Relaxed structures: BaMg2AgGa

In BaMg2AgGa, one Ba atom in 5 was replaced by Rb, Sr or La. All runs used one cell of 25 atoms, in which the atoms and the lattice relaxed.

BaMg2AgGa (I4mm), relaxed in PBEsol:
{"group": "I4mm", "cell": {"a": 4.711, "c": 11.448}, "sites": [["Ag", "2a", 0, 0, 0.3812], ["Ba", "2a", 0, 0, 0.0007], ["Ga", "2a", 0, 0, 0.61], ["Mg", "4b", 0, 0.5, 0.2423]]}

BaMg2AgGa (I4mm), relaxed in HISS:
{"group": "I4mm", "cell": {"a": 4.819, "c": 11.534}, "sites": [["Ag", "2a", 0, 0, 0.3831], ["Ba", "2a", 0, 0, 0.002], ["Ga", "2a", 0, 0, 0.6153], ["Mg", "4b", 0, 0.5, 0.2381]]}

BaMg2AgGa (I4mm), relaxed in HSE06:
{"group": "I4mm", "cell": {"a": 4.82, "c": 11.518}, "sites": [["Ag", "2a", 0, 0, 0.3817], ["Ba", "2a", 0, 0, 0.0018], ["Ga", "2a", 0, 0, 0.6144], ["Mg", "4b", 0, 0.5, 0.2393]]}

Rb substituting for Ba in BaMg2AgGa (I4mm), 1 in 5, relaxed in r2SCAN:
{"group": "I4", "cell": {"a": 10.753, "c": 11.4}, "sites": [["Ag", "2a", 0, 0, 0.6166], ["Ag", "8c", 0.1016, 0.6966, 0.1187], ["Ba", "8c", 0.1015, 0.6999, 0.4993], ["Ga", "2a", 0, 0, 0.385], ["Ga", "8c", 0.1013, 0.6971, 0.8834], ["Mg", "4b", 0, 0.5, 0.259], ["Mg", "8c", 0.0985, 0.1968, 0.7616], ["Mg", "8c", 0.0989, 0.1988, 0.2596], ["Rb", "2a", 0, 0, 0.0068]]}

Rb substituting for Ba in BaMg2AgGa (I4mm), 1 in 5, relaxed in PBEsol:
{"group": "I4", "cell": {"a": 10.64, "c": 11.281}, "sites": [["Ag", "2a", 0, 0, 0.6181], ["Ag", "8c", 0.1014, 0.6965, 0.1197], ["Ba", "8c", 0.1013, 0.7002, 0.499], ["Ga", "2a", 0, 0, 0.3888], ["Ga", "8c", 0.1013, 0.6967, 0.8878], ["Mg", "4b", 0, 0.5, 0.257], ["Mg", "8c", 0.099, 0.1977, 0.7592], ["Mg", "8c", 0.0992, 0.1987, 0.2572], ["Rb", "2a", 0, 0, 0.0053]]}

Rb substituting for Ba in BaMg2AgGa (I4mm), 1 in 5, relaxed in HSE06:
{"group": "I4", "cell": {"a": 10.85, "c": 11.427}, "sites": [["Ag", "2a", 0, 0, 0.616], ["Ag", "8c", 0.1019, 0.6964, 0.1187], ["Ba", "8c", 0.1013, 0.7001, 0.4977], ["Ga", "2a", 0, 0, 0.384], ["Ga", "8c", 0.1013, 0.6971, 0.8829], ["Mg", "4b", 0, 0.5, 0.2598], ["Mg", "8c", 0.0982, 0.1962, 0.7629], ["Mg", "8c", 0.0987, 0.1991, 0.2605], ["Rb", "2a", 0, 0, 0.0067]]}

Sr substituting for Ba in BaMg2AgGa (I4mm), 1 in 5, relaxed in r2SCAN:
{"group": "I4", "cell": {"a": 10.585, "c": 11.571}, "sites": [["Ag", "2a", 0, 0, 0.62], ["Ag", "8c", 0.0985, 0.7032, 0.1169], ["Ba", "8c", 0.101, 0.6986, 0.5007], ["Ga", "2a", 0, 0, 0.3912], ["Ga", "8c", 0.1008, 0.7016, 0.8866], ["Mg", "4b", 0, 0.5, 0.2592], ["Mg", "8c", 0.0992, 0.1968, 0.259], ["Mg", "8c", 0.0997, 0.2006, 0.7595], ["Sr", "2a", 0, 0, 0.9971]]}

Sr substituting for Ba in BaMg2AgGa (I4mm), 1 in 5, relaxed in PBEsol:
{"group": "I4", "cell": {"a": 10.249, "c": 11.977}, "sites": [["Ag", "2a", 0, 0, 0.616], ["Ag", "8c", 0.0986, 0.7034, 0.1152], ["Ba", "8c", 0.1009, 0.6982, 0.5011], ["Ga", "2a", 0, 0, 0.3961], ["Ga", "8c", 0.1004, 0.7026, 0.894], ["Mg", "4b", 0, 0.5, 0.2563], ["Mg", "8c", 0.0997, 0.2003, 0.7562], ["Mg", "8c", 0.1, 0.198, 0.2566], ["Sr", "2a", 0, 0, 0]]}

Sr substituting for Ba in BaMg2AgGa (I4mm), 1 in 5, relaxed in HSE06:
{"group": "I4", "cell": {"a": 10.719, "c": 11.501}, "sites": [["Ag", "2a", 0, 0, 0.6214], ["Ag", "8c", 0.0983, 0.7033, 0.117], ["Ba", "8c", 0.1008, 0.6989, 0.4992], ["Ga", "2a", 0, 0, 0.391], ["Ga", "8c", 0.1008, 0.7012, 0.8854], ["Mg", "4b", 0, 0.5, 0.2601], ["Mg", "8c", 0.099, 0.1967, 0.2604], ["Mg", "8c", 0.0999, 0.201, 0.7606], ["Sr", "2a", 0, 0, 0.9948]]}

La substituting for Ba in BaMg2AgGa (I4mm), 1 in 5, relaxed in r2SCAN:
{"group": "I4", "cell": {"a": 10.475, "c": 11.694}, "sites": [["Ag", "2a", 0, 0, 0.6211], ["Ag", "8c", 0.0979, 0.7066, 0.1167], ["Ba", "8c", 0.0984, 0.6986, 0.5012], ["Ga", "2a", 0, 0, 0.3926], ["Ga", "8c", 0.0995, 0.7066, 0.8897], ["La", "2a", 0, 0, 0.9849], ["Mg", "4b", 0, 0.5, 0.2605], ["Mg", "8c", 0.0996, 0.197, 0.2577], ["Mg", "8c", 0.1004, 0.2021, 0.7592]]}

La substituting for Ba in BaMg2AgGa (I4mm), 1 in 5, relaxed in PBEsol:
{"group": "I4", "cell": {"a": 10.227, "c": 11.9}, "sites": [["Ag", "2a", 0, 0, 0.6174], ["Ag", "8c", 0.0984, 0.7072, 0.1157], ["Ba", "8c", 0.0977, 0.6979, 0.5013], ["Ga", "2a", 0, 0, 0.3964], ["Ga", "8c", 0.0987, 0.7087, 0.895], ["La", "2a", 0, 0, 0.9878], ["Mg", "4b", 0, 0.5, 0.2583], ["Mg", "8c", 0.0994, 0.1983, 0.2566], ["Mg", "8c", 0.0998, 0.2007, 0.7562]]}

La substituting for Ba in BaMg2AgGa (I4mm), 1 in 5, relaxed in HISS:
{"group": "I4", "cell": {"a": 10.601, "c": 11.624}, "sites": [["Ag", "2a", 0, 0, 0.6246], ["Ag", "8c", 0.0968, 0.7083, 0.115], ["Ba", "8c", 0.0988, 0.6982, 0.5001], ["Ga", "2a", 0, 0, 0.3945], ["Ga", "8c", 0.1, 0.7064, 0.8872], ["La", "2a", 0, 0, 0.9783], ["Mg", "4b", 0, 0.5, 0.2624], ["Mg", "8c", 0.0992, 0.1955, 0.2607], ["Mg", "8c", 0.1018, 0.2055, 0.7607]]}

La substituting for Ba in BaMg2AgGa (I4mm), 1 in 5, relaxed in HSE06:
{"group": "I4", "cell": {"a": 10.593, "c": 11.629}, "sites": [["Ag", "2a", 0, 0, 0.6243], ["Ag", "8c", 0.0971, 0.7076, 0.1165], ["Ba", "8c", 0.0986, 0.6983, 0.5], ["Ga", "2a", 0, 0, 0.3941], ["Ga", "8c", 0.0999, 0.7067, 0.8885], ["La", "2a", 0, 0, 0.98], ["Mg", "4b", 0, 0.5, 0.2614], ["Mg", "8c", 0.0994, 0.196, 0.2593], ["Mg", "8c", 0.1014, 0.2045, 0.7598]]}
